Relaxed structures: HgZn4Te5

In HgZn4Te5, one Te atom in 25 (site 1 of 3) was replaced by S, As or Bi. All runs used one cell of 50 atoms, in which the atoms and the lattice relaxed.

HgZn4Te5 (I-4m2), relaxed in r2SCAN:
{"group": "I-4m2", "cell": {"a": 4.376, "c": 31.176}, "sites": [["Hg", "2a", 0, 0, 0], ["Te", "2d", 0, 0.5, 0.75], ["Te", "4f", 0, 0.5, 0.1532], ["Te", "4f", 0, 0.5, 0.5569], ["Zn", "4e", 0, 0, 0.2016], ["Zn", "4e", 0, 0, 0.3952]]}

S substituting for Te (site 1 of 3) in HgZn4Te5 (I-4m2), 1 in 25, relaxed in r2SCAN:
{"group": "I-4", "cell": {"a": 9.736, "c": 31.04}, "sites": [["Hg", "2a", 0, 0, 0], ["Hg", "8g", 0.1, 0.3001, 0.5002], ["S", "2c", 0, 0.5, 0.25], ["Te", "4f", 0, 0.5, 0.0571], ["Te", "4f", 0, 0.5, 0.6538], ["Te", "8g", 0.098, 0.7998, 0.9424], ["Te", "8g", 0.098, 0.7961, 0.3449], ["Te", "8g", 0.0986, 0.7956, 0.155], ["Te", "8g", 0.0993, 0.8017, 0.5576], ["Te", "8g", 0.1063, 0.8016, 0.75], ["Zn", "4e", 0, 0, 0.2018], ["Zn", "4e", 0, 0, 0.393], ["Zn", "8g", 0.0916, 0.3176, 0.2938], ["Zn", "8g", 0.0975, 0.2984, 0.7019], ["Zn", "8g", 0.1007, 0.2993, 0.1052], ["Zn", "8g", 0.1033, 0.2993, 0.894]]}

S substituting for Te (site 1 of 3) in HgZn4Te5 (I-4m2), 1 in 25, relaxed in PBEsol:
{"group": "I-4", "cell": {"a": 9.66, "c": 30.764}, "sites": [["Hg", "2a", 0, 0, 0], ["Hg", "8g", 0.1, 0.3001, 0.5002], ["S", "2c", 0, 0.5, 0.25], ["Te", "4f", 0, 0.5, 0.057], ["Te", "4f", 0, 0.5, 0.6537], ["Te", "8g", 0.0979, 0.7997, 0.9426], ["Te", "8g", 0.0979, 0.796, 0.3449], ["Te", "8g", 0.0987, 0.7955, 0.1549], ["Te", "8g", 0.0992, 0.8017, 0.5574], ["Te", "8g", 0.1065, 0.8016, 0.7499], ["Zn", "4e", 0, 0, 0.2017], ["Zn", "4e", 0, 0, 0.3931], ["Zn", "8g", 0.0914, 0.3179, 0.2938], ["Zn", "8g", 0.0974, 0.2983, 0.7019], ["Zn", "8g", 0.1008, 0.2992, 0.1051], ["Zn", "8g", 0.1034, 0.2993, 0.8941]]}

S substituting for Te (site 1 of 3) in HgZn4Te5 (I-4m2), 1 in 25, relaxed in HSE06:
{"group": "I-4", "cell": {"a": 9.787, "c": 31.094}, "sites": [["Hg", "2a", 0, 0, 0], ["Hg", "8g", 0.0999, 0.3002, 0.5002], ["S", "2c", 0, 0.5, 0.25], ["Te", "4f", 0, 0.5, 0.0563], ["Te", "4f", 0, 0.5, 0.6534], ["Te", "8g", 0.098, 0.7962, 0.3453], ["Te", "8g", 0.0982, 0.7998, 0.9432], ["Te", "8g", 0.0986, 0.7957, 0.1546], ["Te", "8g", 0.0994, 0.8016, 0.5568], ["Te", "8g", 0.1062, 0.8016, 0.75], ["Zn", "4e", 0, 0, 0.2016], ["Zn", "4e", 0, 0, 0.3936], ["Zn", "8g", 0.0917, 0.3174, 0.294], ["Zn", "8g", 0.0976, 0.2984, 0.7018], ["Zn", "8g", 0.1007, 0.2993, 0.1047], ["Zn", "8g", 0.1031, 0.2993, 0.8946]]}

As substituting for Te (site 1 of 3) in HgZn4Te5 (I-4m2), 1 in 25, relaxed in r2SCAN:
{"group": "I-4", "cell": {"a": 9.742, "c": 31.102}, "sites": [["As", "2b", 0, 0, 0.5], ["Hg", "2c", 0, 0.5, 0.25], ["Hg", "8g", 0.0997, 0.8005, 0.7499], ["Te", "4e", 0, 0, 0.0964], ["Te", "4e", 0, 0, 0.3073], ["Te", "8g", 0.0981, 0.2984, 0.5957], ["Te", "8g", 0.0995, 0.2998, 0.1929], ["Te", "8g", 0.0997, 0.3006, 0.8072], ["Te", "8g", 0.1005, 0.2975, 0.4043], ["Te", "8g", 0.1029, 0.3014, 0.9995], ["Zn", "4f", 0, 0.5, 0.0483], ["Zn", "4f", 0, 0.5, 0.6438], ["Zn", "8g", 0.0912, 0.8175, 0.5437], ["Zn", "8g", 0.1003, 0.7991, 0.9522], ["Zn", "8g", 0.1005, 0.7991, 0.3558], ["Zn", "8g", 0.1014, 0.799, 0.1443]]}

As substituting for Te (site 1 of 3) in HgZn4Te5 (I-4m2), 1 in 25, relaxed in PBEsol:
{"group": "I-4", "cell": {"a": 9.665, "c": 30.829}, "sites": [["As", "2c", 0, 0.5, 0.25], ["Hg", "2a", 0, 0, 0], ["Hg", "8g", 0.0998, 0.3004, 0.4999], ["Te", "4f", 0, 0.5, 0.0572], ["Te", "4f", 0, 0.5, 0.6535], ["Te", "8g", 0.0978, 0.7984, 0.3457], ["Te", "8g", 0.0996, 0.7998, 0.943], ["Te", "8g", 0.0996, 0.8005, 0.5571], ["Te", "8g", 0.1007, 0.7974, 0.1543], ["Te", "8g", 0.1029, 0.8015, 0.7494], ["Zn", "4e", 0, 0, 0.2017], ["Zn", "4e", 0, 0, 0.3939], ["Zn", "8g", 0.0916, 0.3168, 0.2939], ["Zn", "8g", 0.1004, 0.2991, 0.1058], ["Zn", "8g", 0.1004, 0.2992, 0.7021], ["Zn", "8g", 0.1012, 0.299, 0.8944]]}

As substituting for Te (site 1 of 3) in HgZn4Te5 (I-4m2), 1 in 25, relaxed in HSE06 (doubtful: a missing or small moment may come from starting with too little spin, or none):
{"group": "I-4", "cell": {"a": 9.795, "c": 31.158}, "sites": [["As", "2c", 0, 0.5, 0.25], ["Hg", "2a", 0, 0, 0], ["Hg", "8g", 0.0997, 0.3005, 0.4999], ["Te", "4f", 0, 0.5, 0.0566], ["Te", "4f", 0, 0.5, 0.6532], ["Te", "8g", 0.0981, 0.7985, 0.3461], ["Te", "8g", 0.0995, 0.7998, 0.9435], ["Te", "8g", 0.0997, 0.8005, 0.5565], ["Te", "8g", 0.1005, 0.7976, 0.1539], ["Te", "8g", 0.1025, 0.8013, 0.7496], ["Zn", "4e", 0, 0, 0.2015], ["Zn", "4e", 0, 0, 0.3942], ["Zn", "8g", 0.0915, 0.317, 0.2938], ["Zn", "8g", 0.1004, 0.2992, 0.702], ["Zn", "8g", 0.1004, 0.2992, 0.1055], ["Zn", "8g", 0.1013, 0.299, 0.8947]]}

Bi substituting for Te (site 1 of 3) in HgZn4Te5 (I-4m2), 1 in 25, spin-polarized, relaxed in r2SCAN:
{"group": "I-4", "cell": {"a": 9.799, "c": 31.151}, "sites": [["Bi", "2c", 0, 0.5, 0.25], ["Hg", "2a", 0, 0, 0], ["Hg", "8g", 0.0998, 0.3003, 0.4999], ["Te", "4f", 0, 0.5, 0.057], ["Te", "4f", 0, 0.5, 0.653], ["Te", "8g", 0.0963, 0.7997, 0.7498], ["Te", "8g", 0.1, 0.801, 0.3471], ["Te", "8g", 0.1002, 0.7995, 0.5567], ["Te", "8g", 0.1009, 0.8002, 0.9433], ["Te", "8g", 0.1012, 0.8005, 0.1529], ["Zn", "4e", 0, 0, 0.2014], ["Zn", "4e", 0, 0, 0.3955], ["Zn", "8g", 0.099, 0.2999, 0.8954], ["Zn", "8g", 0.0996, 0.3, 0.1052], ["Zn", "8g", 0.1002, 0.2989, 0.2976], ["Zn", "8g", 0.1026, 0.301, 0.7016]]}

Bi substituting for Te (site 1 of 3) in HgZn4Te5 (I-4m2), 1 in 25, spin-polarized, relaxed in PBEsol:
{"group": "I-4", "cell": {"a": 9.723, "c": 30.869}, "sites": [["Bi", "2c", 0, 0.5, 0.25], ["Hg", "2a", 0, 0, 0], ["Hg", "8g", 0.0998, 0.3003, 0.4999], ["Te", "4f", 0, 0.5, 0.0569], ["Te", "4f", 0, 0.5, 0.653], ["Te", "8g", 0.0963, 0.7998, 0.7497], ["Te", "8g", 0.1, 0.8011, 0.3472], ["Te", "8g", 0.1003, 0.7994, 0.5566], ["Te", "8g", 0.101, 0.8002, 0.9434], ["Te", "8g", 0.1013, 0.8006, 0.1529], ["Zn", "4e", 0, 0, 0.2014], ["Zn", "4e", 0, 0, 0.3957], ["Zn", "8g", 0.0988, 0.2999, 0.8955], ["Zn", "8g", 0.0995, 0.3001, 0.1052], ["Zn", "8g", 0.1003, 0.2987, 0.2979], ["Zn", "8g", 0.1028, 0.3011, 0.7016]]}

Bi substituting for Te (site 1 of 3) in HgZn4Te5 (I-4m2), 1 in 25, spin-polarized, relaxed in HSE06 (doubtful):
{"group": "I-4", "cell": {"a": 9.888, "c": 31.036}, "sites": [["Bi", "2c", 0, 0.5, 0.25], ["Hg", "2a", 0, 0, 0], ["Hg", "8g", 0.1003, 0.2997, 0.5004], ["Te", "4f", 0, 0.5, 0.0556], ["Te", "4f", 0, 0.5, 0.6521], ["Te", "8g", 0.0914, 0.7977, 0.7508], ["Te", "8g", 0.0989, 0.7992, 0.3467], ["Te", "8g", 0.1004, 0.8004, 0.5562], ["Te", "8g", 0.1009, 0.7981, 0.1531], ["Te", "8g", 0.1011, 0.8012, 0.9436], ["Zn", "4e", 0, 0, 0.2004], ["Zn", "4e", 0, 0, 0.3954], ["Zn", "8g", 0.099, 0.3019, 0.1045], ["Zn", "8g", 0.1, 0.299, 0.896], ["Zn", "8g", 0.1029, 0.3022, 0.7006], ["Zn", "8g", 0.1047, 0.29, 0.2961]]}
